Crystal record: PtS2O8 (C2/m)

The starting structure is a calculated one from the Alexandria database (agm003522905).

Method
We optimised the atoms and lattice with plane-wave r2SCAN+rVV10 in VASP, keeping the symmetry. We then ran the hybrid HSE06 (VASP) on the result. For comparison we relaxed it with rev-vdW-DF2 (VASP).

Computing times, on virtual CPUs of a shared Intel Xeon server
Method | k-points | One run
r2SCAN+rVV10 (VASP) | 5×5×6 | 4.4 min on 2 CPUs
rev-vdW-DF2 (VASP) | 5×5×6 | 2 min on 2 CPUs
LAK (VASP) | 5×5×6 | 7.7 min on 1 CPU
TM (VASP) | 5×5×6 | 4.8 min on 1 CPU
RS-DDH (VASP) | 3×3×3 | 3.7 min on 8 CPUs
HSE06 (VASP) | 3×3×3 | 3.4 min on 8 CPUs
HSE06+BSE (VASP) | 5×5×7 | 16 min on 16 CPUs
One run is the wall time to compute the 11-atom cell from scratch, at fixed geometry with those k-points, plus any analysis of its bands, orbitals and charges, which differs between methods. One run of RS-DDH (VASP) leaves out the run for its permittivity. The time of a method with +BSE in its name includes its semilocal bands and screening, but not the run whose gap it borrows.

Spin-orbit coupling is left out of the properties listed below, though the crystal holds Pt. The formation energy's elemental references include the S8 molecule.

Structure
The crystal is monoclinic (C2/m). Its primitive cell in extended XYZ format, in Å:
11
Lattice="4.7872 -3.247 -0.0523 4.7872 3.247 -0.0523 -0.8294 0 4.4772" pbc="T T T"
O 1.414 0 1.422
O 7.331 0 2.951
O 2.687 0 3.39
O 6.059 0 0.983
O 5.264 -2.092 3.361
O 3.481 2.092 1.011
O 3.481 -2.092 1.011
O 5.264 2.092 3.361
S 1.355 0 2.925
S 7.39 0 1.447
Pt 0 0 0

Pt has 6 O at 2.01 to 2.04 Å; S has 4 O at 1.41 to 1.53 Å.

Stability
At 0 K, rev-vdW-DF2 in the program Quantum ESPRESSO finds no imaginary vibration at the zone centre.

Properties
Property | r2SCAN+rVV10 | HSE06 | rev-vdW-DF2
Band gap (eV) | 2.13 | 3.54 | 1.71
Formation energy (eV/atom) | −1.117 | n/a | −1.063
Volume per atom (Å³) | 12.63 | n/a | 13.22
Bulk modulus (GPa) | 26 | n/a | 21
Harmonic-mean electron mass (m_e) | 2.190 | n/a | n/a
Shear modulus (GPa) | 13 | n/a | 10

In r2SCAN+rVV10 the gap is indirect; the valence edge is mainly O p and Pt d; the conduction edge is mainly Pt d and O p. The hybrid RS-DDH in the program VASP disagrees on the band gap, giving 4.44 eV. Excitons were added by the Bethe-Salpeter equation (HSE06+BSE, in VASP), on r2SCAN bands moved rigidly to the gap of HSE06. In tests, such excitons' binding energies lay 10 to 90% above those of published calculations. The ions are held still. In a polar crystal their screening weakens the real binding, at times severalfold if it is well under 1 eV. HSE06's gap is often 1 to 3 eV too narrow in a wide-gap crystal, and about 1 eV in a thin film, which puts the excitons too low by as much, and an index up to 15% too high. In HSE06+BSE, the lowest direct exciton's binding energy is 2.31 eV and the lowest bright exciton's energy is 2.66 eV. The binding energy counts from the smallest direct gap, and that exciton is dark or weak.